Relaxed structures from a DFT study of Ir on C's site in SiC (F-43m)

They can include metastable forms and reference structures, such as a clean host or a free molecule. Learned potentials proposed many of the starting structures, and made any amorphous part.

A periodic cell (C35IrSi36, charge +1), relaxed in DD-RSH-CAM:
72
Lattice="0 -4.3567 8.7134 8.7134 0 4.3567 -4.3567 8.7134 0" pbc="T T T"
Ir 1.087 1.085 1.088
C -1.134 3.315 1.084
Si -2.214 4.391 2.189
Si 0.031 6.491 2.181
Si 2.357 -0.179 2.355
Si -0.173 2.353 2.35
C 1.083 -1.135 3.318
C -1.128 1.088 3.315
C 3.319 1.092 3.31
C 1.099 3.31 3.307
C -1.09 5.441 3.28
C 3.266 5.434 3.263
C 1.092 7.609 3.265
Si 2.157 6.494 4.35
Si 0.002 0.005 4.372
Si 4.399 -0.007 4.386
Si 2.185 2.185 4.362
Si 6.525 2.181 4.36
Si -0.006 4.374 4.391
Si 4.356 4.355 4.355
Si -2.174 6.503 4.398
C 3.28 -1.09 5.447
C 1.089 1.107 5.43
C 3.275 3.268 5.446
C 1.099 5.438 5.448
C 5.428 5.46 5.446
C 5.464 1.093 5.463
C -1.094 3.267 5.453
C -3.274 5.426 5.464
C 3.222 7.581 5.452
Si -0.003 -2.181 6.524
Si 2.189 0.035 6.499
Si 6.536 0.006 6.541
Si -0.002 2.18 6.536
Si 4.363 2.187 6.537
Si -2.185 4.349 6.536
Si 2.186 4.35 6.538
Si 0.038 6.542 6.513
Si 4.35 6.529 6.539
C 5.453 -1.088 7.621
C 1.084 -1.046 7.573
C -1.09 1.087 7.621
C 3.276 1.091 7.615
C -3.269 3.216 7.586
C 1.091 3.261 7.62
C 5.441 3.274 7.632
C -1.048 5.436 7.577
C 3.265 5.443 7.628
Si 2.351 -2.009 8.536
Si 6.537 -2.177 8.71
Si 0.002 0.009 8.709
Si 4.388 0.024 8.699
Si -2.183 2.162 8.715
Si 2.18 2.171 8.703
Si 6.507 2.191 8.748
Si 0.007 4.351 8.704
Si 4.347 4.354 8.718
C 5.432 -3.27 9.782
C 3.317 -1.054 9.803
C 7.621 -1.09 9.802
C 1.106 1.066 9.795
C 5.445 1.086 9.808
C -1.044 3.215 9.794
C 3.259 3.256 9.798
Si 4.373 -2.181 10.886
Si 2.186 -0.003 10.885
Si 6.537 -0.003 10.895
Si 4.344 2.141 10.863
Si 2.144 4.345 10.855
C 7.574 -3.264 11.936
C 5.446 -1.089 11.981
Si 4.176 4.178 12.894

A periodic cell (C35IrSi36, net moment 1 μB), relaxed in DD-RSH-CAM:
72
Lattice="0 -4.3567 8.7134 8.7134 0 4.3567 -4.3567 8.7134 0" pbc="T T T"
C -1.135 3.329 1.049
Ir 0.924 1.277 1.27
Si -2.207 4.399 2.191
Si 0.033 6.511 2.178
Si 2.306 -0.112 2.276
Si -0.366 2.554 2.556
C 1.102 -1.129 3.305
C -1.136 1.052 3.332
C 3.329 1.085 3.3
C 1.148 3.322 3.319
C 3.277 5.44 3.264
C -1.076 5.453 3.274
C 1.105 7.611 3.263
Si 6.54 2.174 4.348
Si 0.019 -0.006 4.367
Si 4.402 -0.009 4.375
Si 2.207 2.177 4.358
Si 0.003 4.384 4.395
Si 4.367 4.357 4.352
Si -2.161 6.519 4.386
Si 2.177 6.51 4.351
C 3.293 -1.09 5.448
C 1.103 1.105 5.43
C 3.288 3.269 5.446
C 5.435 5.47 5.441
C 3.241 7.589 5.442
C 5.475 1.092 5.46
C -1.079 3.268 5.462
C -3.256 5.431 5.46
C 1.112 5.454 5.456
Si 0.009 -2.18 6.53
Si 2.202 0.024 6.508
Si 6.548 -0.006 6.535
Si 0.012 2.183 6.537
Si 4.372 2.187 6.537
Si -2.169 4.351 6.546
Si 2.199 4.355 6.538
Si 0.037 6.545 6.529
Si 4.357 6.542 6.539
C 1.104 -1.055 7.575
C 5.46 -1.085 7.624
C -1.075 1.092 7.619
C 3.287 1.092 7.616
C -3.26 3.235 7.599
C 1.108 3.263 7.62
C 5.443 3.275 7.63
C -1.04 5.441 7.585
C 3.277 5.448 7.629
Si 2.306 -2.082 8.595
Si 6.548 -2.172 8.711
Si 0.021 0.008 8.697
Si 4.393 0.018 8.704
Si -2.169 2.175 8.71
Si 2.195 2.174 8.704
Si 0.015 4.351 8.702
Si 4.357 4.358 8.719
Si 6.512 2.195 8.755
C 5.447 -3.27 9.785
C 3.326 -1.062 9.798
C 7.635 -1.09 9.806
C 1.115 1.072 9.796
C 5.447 1.091 9.821
C -1.042 3.229 9.794
C 3.272 3.259 9.8
Si 4.38 -2.179 10.886
Si 2.208 -0.002 10.879
Si 6.549 -0.001 10.897
Si 4.357 2.16 10.883
Si 2.166 4.348 10.865
C 7.598 -3.271 11.939
C 5.457 -1.09 11.981
Si 4.27 4.249 12.962

A periodic cell (C35IrSi36, charge -1), relaxed in DD-RSH-CAM:
72
Lattice="0 -4.3567 8.7134 8.7134 0 4.3567 -4.3567 8.7134 0" pbc="T T T"
C -1.119 3.31 1.016
Ir 0.833 1.373 1.364
Si 2.266 -0.073 2.24
Si -2.184 4.375 2.206
Si 0.026 6.524 2.174
Si -0.48 2.666 2.669
C 1.108 -1.131 3.296
C -1.127 1.018 3.319
C 3.335 1.074 3.293
C 1.18 3.301 3.299
C 3.284 5.438 3.26
C -1.074 5.477 3.269
C 1.112 7.608 3.259
Si 2.217 2.169 4.348
Si 6.548 2.169 4.337
Si 2.181 6.506 4.348
Si 0.022 -0.017 4.356
Si 4.404 -0.015 4.369
Si -2.178 2.211 4.376
Si -0.016 4.359 4.37
Si 4.374 4.354 4.35
Si -2.156 6.527 4.377
C 3.296 -1.091 5.448
C 1.107 1.1 5.426
C 3.292 3.263 5.441
C 1.106 5.444 5.446
C 5.447 5.458 5.442
C 3.246 7.58 5.433
C 5.479 1.088 5.456
C -1.076 3.266 5.489
C -3.251 5.428 5.454
Si 0.012 -2.184 6.529
Si 2.204 0.015 6.508
Si 6.555 -0.02 6.529
Si 0.015 2.182 6.54
Si 4.371 2.184 6.536
Si 2.199 4.352 6.53
Si 0.03 6.537 6.53
Si 4.362 6.537 6.535
Si -2.166 4.349 6.556
C 1.111 -1.062 7.569
C 5.457 -1.09 7.619
C -1.07 1.089 7.617
C 3.288 1.087 7.614
C -3.264 3.246 7.614
C 1.115 3.261 7.62
C 5.419 3.272 7.628
C -1.049 5.446 7.595
C 3.276 5.448 7.625
Si 2.269 -2.111 8.635
Si 6.549 -2.171 8.707
Si 0.025 -0.002 8.688
Si 4.399 0.016 8.701
Si -2.166 2.174 8.709
Si 2.199 2.171 8.704
Si 0.014 4.351 8.696
Si 4.354 4.355 8.714
C 5.452 -3.274 9.783
C 3.333 -1.065 9.789
C 7.638 -1.095 9.806
C 1.113 1.071 9.794
C 5.458 1.099 9.816
C -1.052 3.242 9.789
C 3.274 3.255 9.801
Si 4.38 -2.18 10.883
Si 2.218 -0.008 10.874
Si 6.553 0.001 10.893
Si 4.367 2.166 10.888
Si 2.174 4.344 10.867
C 7.606 -3.281 11.934
C 5.458 -1.094 11.974
Si 4.304 4.289 13.005
